Crystal record: TaVSi2Sb2 (P4mm)

This crystal was modelled from TaVSi2As2 (P4mm) by replacing As by Sb.

How was it computed?
The geometry is from r2SCAN (our DFT code, 500 eV cutoff) under symmetry constraints. Values from the hybrid HSE06 (our DFT code), PBEsol (our DFT code) and the machine-learned potential PET-OMat-S follow a separate relaxation.

Computing times, on virtual CPUs of a shared Intel Xeon server
Method | k-points | One run
r2SCAN (our DFT code) | 10×10×5 | 81 s on 1 CPU
r2SCAN (VASP) | 10×10×5 | not given
PBEsol (our DFT code) | 10×10×5 | 62 s on 1 CPU
MS2 (VASP) | 10×10×5 | not given
MN12-SX (VASP) | 10×10×4 | not given
HSE06 (our DFT code) | 8×8×4 | 3.2 min on 2 CPUs
PET-OMat-S | n/a | under 1 s on 1 CPU
PBEsol+DMFT (w2dynamics) | 12×12×6 | not given
One run is the wall time to compute the 6-atom cell from scratch, at fixed geometry with those k-points, plus any analysis of its bands, orbitals and charges, which differs between methods. MN12-SX (VASP) takes its exact exchange from every second k-point along each axis. DMFT's k-points and times are for primitive cells, which can have fewer atoms, and one run covers its bands and all the iterations of its loop.

HSE06 tends to make a metal's bands too wide and its moments too large, so a GGA is often nearer to measurement. The density of states is a broadened average over interpolated bands, and can be 20% or more from the value at the Fermi level itself.

Where are the atoms?
{"space_group": "P4mm (No. 99)", "abc_angstrom": [3.599, 3.599, 7.994], "angles": [90, 90, 90], "sites": [["Si", "2c", 0, 0.5, 0.7379], ["V", "1b", 0.5, 0.5, 0.5081], ["Sb", "1a", 0, 0, 0.3758], ["Sb", "1b", 0.5, 0.5, 0.1368], ["Ta", "1a", 0, 0, 0.9827]]}

What does the calculation predict?
Formation energy (eV/atom): r2SCAN gives −0.300, HSE06 gives −0.387, PBEsol gives −0.375, PET-OMat-S gives −0.279
Volume per atom (Å³): r2SCAN gives 17.26, HSE06 gives 16.99, PBEsol gives 16.95, PET-OMat-S gives 17.54
Bulk modulus (GPa): HSE06 gives 151, PBEsol gives 146, PET-OMat-S gives 137
Density of states at E_F (states/eV per atom): r2SCAN gives 0.20, HSE06 gives 0.15, PBEsol gives 0.25
Shear modulus (GPa): HSE06 gives 120, PBEsol gives 111, PET-OMat-S gives 99
Debye temperature from elasticity (K): HSE06 gives 475, PBEsol gives 457, PET-OMat-S gives 436

It has no band gap in r2SCAN, and the states at the Fermi level are mainly V d and Ta d. It has none in MN12-SX or HSE06 either. Dynamical mean-field theory (PBEsol+DMFT in w2dynamics; U = 4.9 eV and J = 0.64 eV on V d; a static U of 2 eV on Sb p) describes the paramagnet at 600 K. Such results depend on U and J, and some true Mott insulators stay metals. The paramagnet is a Fermi liquid. It has a mass enhancement of 1.1 and no large unscreened d moment.

What is known of its stability?
At 0 K, r2SCAN finds no imaginary vibration at the zone centre.